Relaxed structures: NbC

Films of NbC with (001) faces were cut to different thicknesses. Each has the bulk's composition, and bare surfaces. The in-plane lattice was held at the bulk's, and all atoms relaxed.

The (001) surface of NbC (Fm-3m), 4.4 Å film, relaxed in LDA (VASP):
4
Lattice="3.1322 0 0 0 3.1322 0 0 0 15.2147" pbc="T T F"
C 1.566 1.566 6.5
Nb 0 0 6.601
Nb 1.566 1.566 8.614
C 0 0 8.715

The (001) surface of NbC (Fm-3m), 8.9 Å film, relaxed in LDA (VASP):
8
Lattice="3.1322 0 0 0 3.1322 0 0 0 19.644" pbc="T T F"
C 1.566 1.566 6.47
Nb 0 0 6.63
C 0 0 8.66
Nb 1.566 1.566 8.774
Nb 0 0 10.87
C 1.566 1.566 10.984
Nb 1.566 1.566 13.014
C 0 0 13.174

The (001) surface of NbC (Fm-3m), 13.3 Å film, relaxed in LDA (VASP):
12
Lattice="3.1322 0 0 0 3.1322 0 0 0 24.0733" pbc="T T F"
C 1.566 1.566 6.458
Nb 0 0 6.63
C 0 0 8.686
Nb 1.566 1.566 8.748
Nb 0 0 10.904
C 1.566 1.566 10.954
C 0 0 13.119
Nb 1.566 1.566 13.169
Nb 0 0 15.325
C 1.566 1.566 15.388
Nb 1.566 1.566 17.443
C 0 0 17.616

The (001) surface of NbC (Fm-3m), 17.7 Å film, relaxed in LDA (VASP):
16
Lattice="3.1322 0 0 0 3.1322 0 0 0 28.5027" pbc="T T F"
C 1.566 1.566 6.446
Nb 0 0 6.615
C 0 0 8.689
Nb 1.566 1.566 8.725
Nb 0 0 10.917
C 1.566 1.566 10.931
C 0 0 13.123
Nb 1.566 1.566 13.164
Nb 0 0 15.339
C 1.566 1.566 15.379
C 0 0 17.572
Nb 1.566 1.566 17.586
Nb 0 0 19.778
C 1.566 1.566 19.813
Nb 1.566 1.566 21.887
C 0 0 22.057
